Crystal record: W2Pt2S3Se5 (Pm)

W2Pt2S3Se5 was modelled from Ti2Pt2S3Se5 (Pm; itself made from PtSe2 by substitution) by replacing Ti by W.

Method
Structure relaxed by r2SCAN+rVV10 in the program VASP. Relaxed separately: rev-vdW-DF2 (VASP) and LDA (GPAW).

Computing times, on virtual CPUs of a shared Intel Xeon server
Method | k-points | One run
r2SCAN+rVV10 (VASP) | 5×9×3 | not given
rev-vdW-DF2 (VASP) | 5×9×3 | not given
LDA (GPAW) | 5×9×3 | 1.8 min on 8 CPUs
TM (VASP) | 5×9×3 | not given
SCAN (VASP) | 5×9×3 | not given
HSE06 (VASP) | 3×5×2 | not given
One run is the wall time to compute the 12-atom cell from scratch, at fixed geometry with those k-points, plus any analysis of its bands, orbitals and charges, which differs between methods.

The formation energy's elemental references include the S8 molecule. Optical values are for the mean permittivity over polarisations, from direct transitions, broadened by 0.1 eV or more, and lack excitons, local fields and phonons. They have a k-mesh of their own (8×12×4), which can leave them a few per cent off. In tests on known crystals, the index and extinction at 193 nm were typically 0.1 off, and at times 0.6. The density of states is a broadened average over interpolated bands, and can be 20% or more from the value at the Fermi level itself.

Structure
The crystal is monoclinic (Pm). Its primitive cell in POSCAR format:
W2Pt2S3Se5
1.0
6.0864 0 -0.0391
0 3.4756 0
-0.0733 0 11.6598
S W Se Pt
3 2 5 2
Direct
0.6619 0 0.155
0.8318 0.5 0.375
0.3258 0 0.3732
0.9376 0 0.0099
0.5634 0.5 0.021
0.6673 0 0.6046
0.839 0.5 0.86
0.1737 0.5 0.6065
0.332 0 0.9008
0.1687 0.5 0.1283
0.9998 0 0.4844
0.499 0.5 0.4813

Properties
Property | Method and value
Formation energy (eV/atom) | r2SCAN+rVV10 gives −0.485, rev-vdW-DF2 gives −0.430, LDA gives −0.477
Volume per atom (Å³) | r2SCAN+rVV10 gives 20.55, rev-vdW-DF2 gives 20.27, LDA gives 18.87
Reflectance at 589 nm (%) | r2SCAN+rVV10 gives 41.8, rev-vdW-DF2 gives 45.6
Refractive index at 589 nm | r2SCAN+rVV10 gives 3.97, rev-vdW-DF2 gives 3.86
Extinction coefficient at 193 nm | r2SCAN+rVV10 gives 1.86, rev-vdW-DF2 gives 2.02
Density of states within 0.4 eV of E_F (states/eV per atom) | r2SCAN+rVV10 gives 0.20, rev-vdW-DF2 gives 0.23, LDA gives 0.23

It has no band gap in r2SCAN+rVV10, and the states at the Fermi level are mainly W d and Se p.